Crystal record: V2AgO4 (I41/amd)

The starting structure is that of LiV2O4 (Imma), with Li replaced by Ag.

PBE: plane-wave DFT (VASP), gave the structure
r2SCAN: meta-GGA DFT (VASP), at the PBE geometry

Computing times, on virtual CPUs of a shared server
Method | k-points | One run
PBE (VASP) | 7×7×7 | 2.6 min on 8 CPUs
r2SCAN (VASP) | 7×7×7 | 4.6 min on 16 CPUs
One run is the wall time to compute the 14-atom cell from scratch, at fixed geometry with those k-points, plus any analysis of its bands, orbitals and charges, which differs between methods.

A machine-learned potential finds that this structure, once disturbed, distorts and gains at least 15 meV per atom. The density of states is a broadened average over interpolated bands, and can be 20% or more from the value at the Fermi level itself. PBE often misses the gap of magnetic compounds like this one. The spins were started parallel.

Property | PBE | r2SCAN
Formation energy (eV/atom) | −1.766 | n/a
Spin moment per atom (μB) | 0.43 | 0.43
Volume per atom (Å³) | 11.77 | n/a
Density of states within 0.4 eV of E_F (states/eV per atom) | 0.75 | 0.51

It has no band gap in PBE, and the states at the Fermi level are mainly V d.

{"space_group": "I41/amd (No. 141, origin choice 1)", "abc_angstrom": [6.229, 6.229, 8.491], "angles": [90, 90, 90], "sites": [["O", "16h", 0.2961, 0, 0.1431], ["V", "8d", 0.25, 0, 0.375], ["Ag", "4a", 0, 0, 0]]}